Relaxed structures: Nb3Co3SnGeSi2

A uniaxial stress strained Nb3Co3SnGeSi2 along [100]. Positive strain is tensile. Indices refer to the conventional cell of the ordered crystal (Pm). The atoms and the rest of the lattice relaxed, so that the only stress is the imposed one.

Nb3Co3SnGeSi2 (Pm), relaxed in r2SCAN:
{"group": "Pm", "cell": {"a": 6.153, "b": 3.596, "c": 6.993, "beta": 91.15}, "sites": [["Co", "1a", 0.4519, 0, 0.9986], ["Co", "1a", 0.7334, 0, 0.7261], ["Co", "1b", 0.568, 0.5, 0.4963], ["Ge", "1b", 0.9328, 0.5, 0.5248], ["Nb", "1a", 0.276, 0, 0.6101], ["Nb", "1b", 0.2216, 0.5, 0.2474], ["Nb", "1b", 0.7438, 0.5, 0.1361], ["Si", "1a", 0.5247, 0, 0.3177], ["Si", "1b", 0.504, 0.5, 0.8129], ["Sn", "1a", 0.0439, 0, 0.9633]]}

Nb3Co3SnGeSi2 (Pm), -1% uniaxial strain along [100], relaxed in r2SCAN:
{"group": "Pm", "cell": {"a": 6.099, "b": 3.611, "c": 7.015, "beta": 91.26}, "sites": [["Co", "1a", 0.4578, 0, 0.9997], ["Co", "1a", 0.7345, 0, 0.7222], ["Co", "1b", 0.5671, 0.5, 0.4959], ["Ge", "1b", 0.9337, 0.5, 0.5258], ["Nb", "1a", 0.2748, 0, 0.6106], ["Nb", "1b", 0.2195, 0.5, 0.2463], ["Nb", "1b", 0.7422, 0.5, 0.138], ["Si", "1a", 0.5229, 0, 0.3194], ["Si", "1b", 0.5035, 0.5, 0.8123], ["Sn", "1a", 0.044, 0, 0.963]]}

Nb3Co3SnGeSi2 (Pm), -1% uniaxial strain along [100], relaxed in PBEsol:
{"group": "Pm", "cell": {"a": 6.046, "b": 3.586, "c": 7.007, "beta": 91.29}, "sites": [["Co", "1a", 0.4587, 0, 0.0008], ["Co", "1a", 0.7332, 0, 0.7195], ["Co", "1b", 0.5656, 0.5, 0.4973], ["Ge", "1b", 0.9352, 0.5, 0.527], ["Nb", "1a", 0.274, 0, 0.61], ["Nb", "1b", 0.2201, 0.5, 0.2443], ["Nb", "1b", 0.7434, 0.5, 0.1394], ["Si", "1a", 0.5254, 0, 0.3204], ["Si", "1b", 0.5009, 0.5, 0.814], ["Sn", "1a", 0.0436, 0, 0.9608]]}

Nb3Co3SnGeSi2 (Pm), +1% uniaxial strain along [100], relaxed in r2SCAN (doubtful: the cells may differ in a second way, such as a distortion that only some of them made, so their differences needn't come from the stated change):
{"group": "Pm", "cell": {"a": 6.223, "b": 3.615, "c": 6.898, "beta": 90.46}, "sites": [["Co", "1a", 0.4319, 0, 0.9913], ["Co", "1a", 0.7329, 0, 0.7265], ["Co", "1b", 0.564, 0.5, 0.4998], ["Ge", "1b", 0.9317, 0.5, 0.5201], ["Nb", "1a", 0.2837, 0, 0.6162], ["Nb", "1b", 0.2311, 0.5, 0.2415], ["Nb", "1b", 0.7464, 0.5, 0.1376], ["Si", "1a", 0.5293, 0, 0.3135], ["Si", "1b", 0.5144, 0.5, 0.8203], ["Sn", "1a", 0.0347, 0, 0.9666]]}

Nb3Co3SnGeSi2 (Pm), +1% uniaxial strain along [100], relaxed in PBEsol:
{"group": "Pm", "cell": {"a": 6.168, "b": 3.549, "c": 6.96, "beta": 91.12}, "sites": [["Co", "1a", 0.4466, 0, 0.9991], ["Co", "1a", 0.7311, 0, 0.7284], ["Co", "1b", 0.5681, 0.5, 0.4982], ["Ge", "1b", 0.9329, 0.5, 0.5242], ["Nb", "1a", 0.2763, 0, 0.6082], ["Nb", "1b", 0.2242, 0.5, 0.2477], ["Nb", "1b", 0.7464, 0.5, 0.1347], ["Si", "1a", 0.5294, 0, 0.3168], ["Si", "1b", 0.5012, 0.5, 0.8149], ["Sn", "1a", 0.044, 0, 0.961]]}

Nb3Co3SnGeSi2 (Pm), +2% uniaxial strain along [100], relaxed in r2SCAN (doubtful: the cells may differ in a second way, such as a distortion that only some of them made, so their differences needn't come from the stated change):
{"group": "Pm", "cell": {"a": 6.284, "b": 3.598, "c": 6.885, "beta": 90.51}, "sites": [["Co", "1a", 0.4296, 0, 0.9903], ["Co", "1a", 0.7324, 0, 0.7295], ["Co", "1b", 0.5648, 0.5, 0.4997], ["Ge", "1b", 0.9301, 0.5, 0.5192], ["Nb", "1a", 0.285, 0, 0.6157], ["Nb", "1b", 0.2308, 0.5, 0.2446], ["Nb", "1b", 0.7465, 0.5, 0.1358], ["Si", "1a", 0.5294, 0, 0.3119], ["Si", "1b", 0.5158, 0.5, 0.8199], ["Sn", "1a", 0.0356, 0, 0.9667]]}

Nb3Co3SnGeSi2 (Pm), +2% uniaxial strain along [100], relaxed in PBEsol:
{"group": "Pm", "cell": {"a": 6.229, "b": 3.534, "c": 6.936, "beta": 91.08}, "sites": [["Co", "1a", 0.4413, 0, 0.9982], ["Co", "1a", 0.7301, 0, 0.7318], ["Co", "1b", 0.5688, 0.5, 0.4988], ["Ge", "1b", 0.9318, 0.5, 0.5227], ["Nb", "1a", 0.2777, 0, 0.6078], ["Nb", "1b", 0.226, 0.5, 0.2491], ["Nb", "1b", 0.7473, 0.5, 0.1331], ["Si", "1a", 0.5311, 0, 0.3152], ["Si", "1b", 0.5023, 0.5, 0.8155], ["Sn", "1a", 0.0435, 0, 0.9612]]}

Nb3Co3SnGeSi2 (Pm), +2% uniaxial strain along [100], other dimensions held, relaxed in r2SCAN (doubtful: the cells may differ in a second way, such as a distortion that only some of them made, so their differences needn't come from the stated change):
{"group": "Pm", "cell": {"a": 6.284, "b": 3.595, "c": 6.986, "beta": 91.12}, "sites": [["Co", "1a", 0.4331, 0, 0.9903], ["Co", "1a", 0.7325, 0, 0.729], ["Co", "1b", 0.5641, 0.5, 0.4999], ["Ge", "1b", 0.9297, 0.5, 0.5193], ["Nb", "1a", 0.2854, 0, 0.6139], ["Nb", "1b", 0.2263, 0.5, 0.2484], ["Nb", "1b", 0.7466, 0.5, 0.1376], ["Si", "1a", 0.5275, 0, 0.3113], ["Si", "1b", 0.5172, 0.5, 0.8182], ["Sn", "1a", 0.0376, 0, 0.9654]]}

Nb3Co3SnGeSi2 (Pm), +2% uniaxial strain along [100], other dimensions held, relaxed in PBEsol:
{"group": "Pm", "cell": {"a": 6.229, "b": 3.566, "c": 6.985, "beta": 91.25}, "sites": [["Co", "1a", 0.4439, 0, 0.998], ["Co", "1a", 0.7298, 0, 0.7298], ["Co", "1b", 0.5683, 0.5, 0.4981], ["Ge", "1b", 0.9324, 0.5, 0.5226], ["Nb", "1a", 0.2791, 0, 0.6088], ["Nb", "1b", 0.225, 0.5, 0.2488], ["Nb", "1b", 0.7457, 0.5, 0.1347], ["Si", "1a", 0.5291, 0, 0.3157], ["Si", "1b", 0.5036, 0.5, 0.815], ["Sn", "1a", 0.0431, 0, 0.9618]]}
